Relaxed structures: NaZnF3

In NaZnF3, every Na atom was replaced by Li or Ag. Each began in the structure of NaZnF3, and the atoms and the lattice relaxed within its symmetry.

NaZnF3 (Pnma), relaxed in PBE (GPAW):
{"group": "Pnma", "cell": {"a": 5.67, "b": 7.881, "c": 5.48}, "sites": [["F", "4c", 0.0397, 0.75, 0.6067], ["F", "8d", 0.2005, 0.556, 0.1969], ["Na", "4c", 0.0559, 0.25, 0.9848], ["Zn", "4b", 0, 0, 0.5]]}

NaZnF3 (Pnma), relaxed in LDA (SIESTA):
{"group": "Pnma", "cell": {"a": 5.517, "b": 7.583, "c": 5.276}, "sites": [["F", "4c", 0.0444, 0.75, 0.6141], ["F", "8d", 0.1985, 0.5596, 0.1935], ["Na", "4c", 0.0634, 0.25, 0.9814], ["Zn", "4b", 0, 0, 0.5]]}

LiZnF3 (Pnma), relaxed in PBEsol (VASP):
{"group": "Pnma", "cell": {"a": 5.25, "b": 7.619, "c": 5.139}, "sites": [["F", "4c", 0.0927, 0.75, 0.6362], ["F", "8d", 0.1706, 0.5732, 0.1642], ["Li", "4c", 0.0321, 0.25, 0.0095], ["Zn", "4b", 0, 0, 0.5]]}

LiZnF3 (Pnma), relaxed in PBE (GPAW):
{"group": "Pnma", "cell": {"a": 5.322, "b": 7.755, "c": 5.221}, "sites": [["F", "4c", 0.0911, 0.75, 0.634], ["F", "8d", 0.1715, 0.5723, 0.1653], ["Li", "4c", 0.0311, 0.25, 0.0103], ["Zn", "4b", 0, 0, 0.5]]}

LiZnF3 (Pnma), relaxed in LDA (SIESTA):
{"group": "Pnma", "cell": {"a": 5.178, "b": 7.45, "c": 5.048}, "sites": [["F", "4c", 0.0957, 0.75, 0.6405], ["F", "8d", 0.1695, 0.5742, 0.1637], ["Li", "4c", 0.0401, 0.25, 0.0062], ["Zn", "4b", 0, 0, 0.5]]}

AgZnF3 (Pnma), relaxed in r2SCAN (VASP) (doubtful):
{"group": "Pnma", "cell": {"a": 5.62, "b": 7.914, "c": 5.594}, "sites": [["Ag", "4c", 0.035, 0.25, 0.9921], ["F", "4c", 0.0153, 0.75, 0.5791], ["F", "8d", 0.2115, 0.5409, 0.2107], ["Zn", "4b", 0, 0, 0.5]]}

AgZnF3 (Pnma), relaxed in PBEsol (VASP):
{"group": "Pnma", "cell": {"a": 5.627, "b": 7.893, "c": 5.579}, "sites": [["Ag", "4c", 0.0421, 0.25, 0.9888], ["F", "4c", 0.0183, 0.75, 0.588], ["F", "8d", 0.2096, 0.5453, 0.2084], ["Zn", "4b", 0, 0, 0.5]]}

AgZnF3 (Pnma), relaxed in LDA (SIESTA):
{"group": "Pnma", "cell": {"a": 5.513, "b": 7.753, "c": 5.509}, "sites": [["Ag", "4c", 0.039, 0.25, 0.9908], ["F", "4c", 0.018, 0.75, 0.5889], ["F", "8d", 0.2103, 0.5463, 0.2096], ["Zn", "4b", 0, 0, 0.5]]}

AgZnF3 (Pnma), held on the lattice of NaZnF3, relaxed in r2SCAN (VASP):
{"group": "Pnma", "cell": {"a": 5.593, "b": 7.706, "c": 5.355}, "sites": [["Ag", "4c", 0.0474, 0.25, 0.9854], ["F", "4c", 0.0129, 0.75, 0.5785], ["F", "8d", 0.2039, 0.5388, 0.1996], ["Zn", "4b", 0, 0, 0.5]]}

AgZnF3 (Pnma), held on the lattice of NaZnF3, relaxed in PBEsol (VASP):
{"group": "Pnma", "cell": {"a": 5.603, "b": 7.76, "c": 5.402}, "sites": [["Ag", "4c", 0.0522, 0.25, 0.9835], ["F", "4c", 0.0158, 0.75, 0.5868], ["F", "8d", 0.2025, 0.543, 0.1986], ["Zn", "4b", 0, 0, 0.5]]}

AgZnF3 (Pnma), held on the lattice of NaZnF3, relaxed in LDA (SIESTA):
{"group": "Pnma", "cell": {"a": 5.517, "b": 7.583, "c": 5.276}, "sites": [["Ag", "4c", 0.053, 0.25, 0.983], ["F", "4c", 0.016, 0.75, 0.5864], ["F", "8d", 0.2007, 0.5422, 0.1958], ["Zn", "4b", 0, 0, 0.5]]}
